Relaxed structures: NbB2

In NbB2, every Nb atom was replaced by Ti or Y. Each began in the structure of NbB2, and the atoms and the lattice relaxed within its symmetry.

YB2 (P6/mmm), relaxed in rev-vdW-DF2 (CP2K):
{"group": "P6/mmm", "cell": {"a": 3.293, "c": 3.852}, "sites": [["B", "2d", "1/3", "2/3", 0.5], ["Y", "1a", 0, 0, 0]]}
